Relaxed structures: BiBr3

Biaxial strain was applied to BiBr3 in the (0001) plane. Positive strain is tensile. The atoms and the rest of the lattice relaxed, so that the only stress is the imposed one.

BiBr3 (P6322), relaxed in r2SCAN+D3(BJ) (VASP):
{"group": "P6_322", "cell": {"a": 6.929, "c": 6.455}, "sites": [["Bi", "2d", "1/3", "2/3", 0.75], ["Br", "6g", 0, 0.3156, 0.5]]}

BiBr3 (P6322), relaxed in rev-vdW-DF2 (Quantum ESPRESSO):
{"group": "P6_322", "cell": {"a": 6.97, "c": 6.46}, "sites": [["Bi", "2d", "1/3", "2/3", 0.75], ["Br", "6g", 0, 0.3119, 0.5]]}

BiBr3 (P6322), relaxed in LDA (VASP):
{"group": "P6_322", "cell": {"a": 6.797, "c": 6.334}, "sites": [["Bi", "2d", "1/3", "2/3", 0.75], ["Br", "6g", 0, 0.3069, 0.5]]}

BiBr3 (P6322), -1.5% biaxial strain in the (0001) plane, relaxed in r2SCAN+D3(BJ) (VASP):
{"group": "P6_322", "cell": {"a": 6.825, "c": 6.562}, "sites": [["Bi", "2d", "1/3", "2/3", 0.75], ["Br", "6g", 0, 0.3132, 0.5]]}

BiBr3 (P6322), -1.5% biaxial strain in the (0001) plane, relaxed in rev-vdW-DF2 (Quantum ESPRESSO):
{"group": "P6_322", "cell": {"a": 6.865, "c": 6.57}, "sites": [["Bi", "2d", "1/3", "2/3", 0.75], ["Br", "6g", 0, 0.3096, 0.5]]}

BiBr3 (P6322), -1.5% biaxial strain in the (0001) plane, relaxed in LDA (VASP):
{"group": "P6_322", "cell": {"a": 6.695, "c": 6.452}, "sites": [["Bi", "2d", "1/3", "2/3", 0.75], ["Br", "6g", 0, 0.3049, 0.5]]}

BiBr3 (P6322), -3% biaxial strain in the (0001) plane, relaxed in r2SCAN+D3(BJ) (VASP):
{"group": "P6_322", "cell": {"a": 6.721, "c": 6.676}, "sites": [["Bi", "2d", "1/3", "2/3", 0.75], ["Br", "6g", 0, 0.3113, 0.5]]}

BiBr3 (P6322), -3% biaxial strain in the (0001) plane, relaxed in rev-vdW-DF2 (Quantum ESPRESSO):
{"group": "P6_322", "cell": {"a": 6.761, "c": 6.687}, "sites": [["Bi", "2d", "1/3", "2/3", 0.75], ["Br", "6g", 0, 0.3079, 0.5]]}

BiBr3 (P6322), -3% biaxial strain in the (0001) plane, relaxed in LDA (VASP):
{"group": "P6_322", "cell": {"a": 6.593, "c": 6.58}, "sites": [["Bi", "2d", "1/3", "2/3", 0.75], ["Br", "6g", 0, 0.3037, 0.5]]}

BiBr3 (P6322), -4.5% biaxial strain in the (0001) plane, relaxed in r2SCAN+D3(BJ) (VASP):
{"group": "P6_322", "cell": {"a": 6.617, "c": 6.794}, "sites": [["Bi", "2d", "1/3", "2/3", 0.75], ["Br", "6g", 0, 0.3101, 0.5]]}

BiBr3 (P6322), -4.5% biaxial strain in the (0001) plane, relaxed in rev-vdW-DF2 (Quantum ESPRESSO):
{"group": "P6_322", "cell": {"a": 6.656, "c": 6.81}, "sites": [["Bi", "2d", "1/3", "2/3", 0.75], ["Br", "6g", 0, 0.3067, 0.5]]}

BiBr3 (P6322), -4.5% biaxial strain in the (0001) plane, relaxed in LDA (VASP):
{"group": "P6_322", "cell": {"a": 6.491, "c": 6.716}, "sites": [["Bi", "2d", "1/3", "2/3", 0.75], ["Br", "6g", 0, 0.3032, 0.5]]}

BiBr3 (P6322), -4.5% biaxial strain in the (0001) plane, other dimensions held, relaxed in r2SCAN+D3(BJ) (VASP):
{"group": "P6_322", "cell": {"a": 6.617, "c": 6.455}, "sites": [["Bi", "2d", "1/3", "2/3", 0.75], ["Br", "6g", 0, 0.3032, 0.5]]}

BiBr3 (P6322), -4.5% biaxial strain in the (0001) plane, other dimensions held, relaxed in rev-vdW-DF2 (Quantum ESPRESSO):
{"group": "P6_322", "cell": {"a": 6.656, "c": 6.46}, "sites": [["Bi", "2d", "1/3", "2/3", 0.75], ["Br", "6g", 0, 0.3, 0.5]]}

BiBr3 (P6322), -4.5% biaxial strain in the (0001) plane, other dimensions held, relaxed in LDA (VASP):
{"group": "P6_322", "cell": {"a": 6.491, "c": 6.334}, "sites": [["Bi", "2d", "1/3", "2/3", 0.75], ["Br", "6g", 0, 0.2954, 0.5]]}
